Monoclinic SrCr2Ga2O7 from first principles

The starting structure is that of CaGa4O7 (C2/c), with the Ga on one of its sites replaced by Cr, and Ca replaced by Sr.

VASP relaxed the atoms and the lattice in PBE+U, with PBE PAW potentials (O, Cr_pv, Ga_d, Sr_sv), a 520 eV cutoff, Gaussian smearing of 0.05 eV, U = 3.7 eV on Cr d and 3×3×5 k-points along the computed cell's own vectors. r2SCAN was run once at that geometry, with no U, from the same starting spins. Its potential for Cr has the 3p shell in the core. The spins are collinear and spin–orbit coupling is left out, so no moment has an orbital part. An atom's moment is the part within a sphere round it, so the atoms' moments needn't add up to the cell's. In a test, such moments on V to Ni lay typically 0.2 to 0.4 μB from measured ordered moments. In a test, a search of spin orders like the one below ended with antiparallel spins for three in four known antiferromagnets, and with parallel ones for seven in eight ferromagnets.

Computing times, on virtual CPUs of a shared Intel Xeon server
Method | k-points | Work | Runs | Total CPU time
PBE+U (VASP) | 3×3×5 | 1 cell of 24 atoms, relaxed | 6 | 4.5 h
r2SCAN (VASP) | 3×3×5 | 1 cell of 24 atoms, fixed geometry | 1 | 80 min
A total includes any relaxation, mostly from another method's geometry, and further runs for band edges, spin states, other properties or references, whose cells and meshes can differ.

The PBE+U formation energy is against the pure elements, each relaxed by the same method but with no U on Cr. It includes the fitted corrections of Wang et al. (2021) that the Materials Project uses: −0.687 eV for each O and −1.999 eV for each Cr. In a test on known compounds, such values lay typically 0.05 eV per atom from measured enthalpies, and over 0.18 in one case of ten. It doesn't show whether the crystal is stable against other compounds.

Net spin moment of the 24-atom cell: PBE+U gives 12.00 μB, r2SCAN gives 11.99 μB
Formation energy: PBE+U gives −2.370 eV/atom
Volume: PBE+U gives 14.66 Å³ per atom

In PBE+U the state given has parallel spins, and a gap at the computed k-points. Its spins started with sizes of 4 μB on Cr. The crystal was first relaxed from a start with parallel spins, and two other patterns of signs were then tried at that geometry. The first state is the one given. The nearest other had antiparallel spins that cancel, and lay within 1 meV per atom of Cr of it, above or below. So small a difference leaves the true order open. The relaxation kept the symmetry of the atoms and their starting spins. Any distortions of under 0.02 Å were then averaged out.

The crystal is monoclinic (C2/c). Its 24-atom cell in POSCAR format:
SrCr2Ga2O7
1.0
6.8634 -4.9794 -0.2327
6.8634 4.9794 -0.2327
-1.6875 0 5.2041
O Cr Ga Sr
14 4 4 2
Direct
0.9442 0.0558 0.75
0.0558 0.9442 0.25
0.8731 0.3818 0.1433
0.6182 0.1269 0.3567
0.1269 0.6182 0.8567
0.3818 0.8731 0.6433
0.3368 0.4196 0.4379
0.5804 0.6632 0.0621
0.6632 0.5804 0.5621
0.4196 0.3368 0.9379
0.2427 0.1052 0.0427
0.8948 0.7573 0.4573
0.7573 0.8948 0.9573
0.1052 0.2427 0.5427
0.0301 0.173 0.1628
0.827 0.9699 0.3372
0.9699 0.827 0.8372
0.173 0.0301 0.6628
0.7716 0.5929 0.3195
0.4071 0.2284 0.1805
0.5929 0.7716 0.8195
0.2284 0.4071 0.6805
0.3461 0.6539 0.25
0.6539 0.3461 0.75

Spin moments in μB, in the same order of atoms:
PBE+U: −0.02 −0.02 −0.03 −0.03 −0.03 −0.03 0.00 0.00 0.00 0.00 −0.02 −0.02 −0.02 −0.02 2.92 2.92 2.92 2.92 0.01 0.01 0.01 0.01 0.00 0.00
r2SCAN: 0.01 0.01 −0.01 −0.01 −0.01 −0.01 0.00 0.00 0.00 0.00 0.00 0.00 0.00 0.00 2.85 2.85 2.85 2.85 0.02 0.02 0.02 0.02 0.00 0.00